Relaxed structures: BiSbTe3

In a sheet of BiSbTe3, one Bi atom in 4 was replaced by In or Sn. All runs used one cell of 20 atoms, in which the atoms and the in-plane lattice relaxed.

In substituting for Bi in a sheet of BiSbTe3, 1 in 4, relaxed in PBE (VASP):
20
Lattice="-8.7157 0 0 4.3579 -7.5361 0 0 0 20.468" pbc="T T F"
Te -4.358 -6.349 6.481
Te 0 -6.261 6.571
Te -6.602 -2.509 6.558
Te -2.114 -2.509 6.558
Bi -4.358 -3.759 8.25
Sb -6.543 -0.027 8.154
Sb -2.172 -0.027 8.154
In 0 -3.768 8.261
Te -2.114 -5.029 10.213
Te 2.114 -5.029 10.213
Te 0 -1.295 10.162
Te -4.358 -1.215 10.218
Bi -6.543 -2.525 12.202
Bi -2.173 -2.525 12.202
Sb -4.358 -6.262 12.295
Sb 0 -6.241 12.294
Te -2.192 -7.46 13.96
Te 2.192 -7.46 13.96
Te -4.358 -3.836 13.97
Te 0 -3.824 14.003

Sn substituting for Bi in a sheet of BiSbTe3, 1 in 4, spin-polarized, relaxed in PBE (VASP):
20
Lattice="-8.7169 0 0 4.3584 -7.5374 0 0 0 20.468" pbc="T T F"
Te -4.358 -6.348 6.477
Te 0 -6.299 6.526
Te -6.579 -2.49 6.517
Te -2.138 -2.49 6.517
Sb -6.543 -0.027 8.144
Sb -2.174 -0.027 8.144
Bi -4.358 -3.762 8.249
Sn 0 -3.761 8.273
Te -2.165 -5.06 10.24
Te 2.165 -5.06 10.24
Te -4.358 -1.215 10.213
Te 0 -1.237 10.18
Bi -6.538 -2.523 12.211
Bi -2.179 -2.523 12.211
Sb -4.358 -6.257 12.295
Sb 0 -6.257 12.315
Te -2.167 -7.475 13.972
Te 2.167 -7.475 13.972
Te -4.358 -3.813 13.981
Te 0 -3.825 14.002
